Triclinic NaMgBO3 from first principles

This crystal was modelled from LiCdBO3 (P-1) by replacing Cd by Mg, then replacing Li by Na.

How was it computed?
Structure relaxed by r2SCAN in our DFT code. Also run on that structure: the hybrid HSE06 (our DFT code). Relaxed separately: PBEsol (our DFT code).

Computing times, on virtual CPUs of a shared AMD EPYC server
Method | k-points | One run
r2SCAN (our DFT code) | 6×6×5 | 76 s on 1 CPU
PBEsol (our DFT code) | 6×6×5 | 53 s on 1 CPU
LAK (VASP) | 6×6×5 | not given
mTASK (VASP) | 6×6×5 | not given
HSE06 (our DFT code) | 4×3×3 | 36 s on 1 CPU
DD-r2SCANH (our DFT code) | 4×3×3 | 78 s on 1 CPU
RPA@r2SCAN (VASP) | n/a | not given
HSE06+BSE (VASP) | 6×5×4 | not given
One run is the wall time to compute the 12-atom cell from scratch, at fixed geometry with those k-points, plus any analysis of its bands, orbitals and charges, which differs between methods. One run of DD-r2SCANH (our DFT code) leaves out the run for its permittivity. The time of a method with +BSE in its name includes its semilocal bands and screening, but not the run whose gap it borrows. The RPA's time for a cell covers about twenty starts of its program, on the primitive cell and several k-meshes, which count as one run.

Where are the atoms?
data_NaMgBO3
_symmetry_space_group_name_H-M 'P-1'
_symmetry_Int_Tables_number 2
_cell_length_a 5.421
_cell_length_b 5.455
_cell_length_c 5.73
_cell_angle_alpha 64.61
_cell_angle_beta 62.5
_cell_angle_gamma 60.6
loop_
_atom_site_label
_atom_site_fract_x
_atom_site_fract_y
_atom_site_fract_z
Na1 0.5651 0.404 0.2663
B1 0.0925 0.2355 0.7579
O1 0.0765 0.0525 0.6606
O2 0.1477 0.5216 0.1808
O3 0.3582 0.168 0.7969
Mg1 0.2239 0.1145 0.2347

What is known of its stability?
At 0 K, r2SCAN finds no imaginary vibration at the zone centre. The RPA's numerical error is about 5 meV per atom in a crystal with a clear gap and 15 in one without, or at times three times that, so it doesn't resolve smaller differences. In RPA@r2SCAN (VASP), at the r2SCAN geometry, this crystal's formation energy from the elements is −2.658 eV/atom.

What does the calculation predict?
Property | r2SCAN | HSE06 | PBEsol
Band gap (eV) | 4.80 | 5.91 | 4.01
Formation energy (eV/atom) | −2.588 | n/a | −2.423
Volume per atom (Å³) | 10.53 | n/a | 10.60
Mean static permittivity | 6.4 | n/a | 6.8

In r2SCAN the gap is nearly direct; the valence edge is mainly O p; the conduction edge is mainly Na s and O s. The hybrid DD-r2SCANH in our DFT code disagrees on the band gap, giving 8.33 eV. mTASK in the program VASP disagrees on the band gap, giving 7.61 eV. Excitons were added by the Bethe-Salpeter equation (HSE06+BSE, in VASP), on r2SCAN bands moved rigidly to the gap of HSE06. In tests, such excitons' binding energies lay 10 to 90% above those of published calculations. The ions are held still. In a polar crystal their screening weakens the real binding, at times severalfold if it is well under 1 eV. The equation's k-mesh and limited bands can put its refractive index 5% off, or 10% near the absorption edge. HSE06's gap is often 1 to 3 eV too narrow in a wide-gap crystal, and about 1 eV in a thin film, which puts the excitons too low by as much, and an index up to 15% too high. In HSE06+BSE, the lowest direct exciton's binding energy is 1.08 eV and the mean refractive index at 589 nm is 1.68. The binding energy counts from the smallest direct gap, and that exciton is dark or weak.

What has been measured?
A sample of this composition has been made, with a cell that fits C2/c (Wu et al., 2007).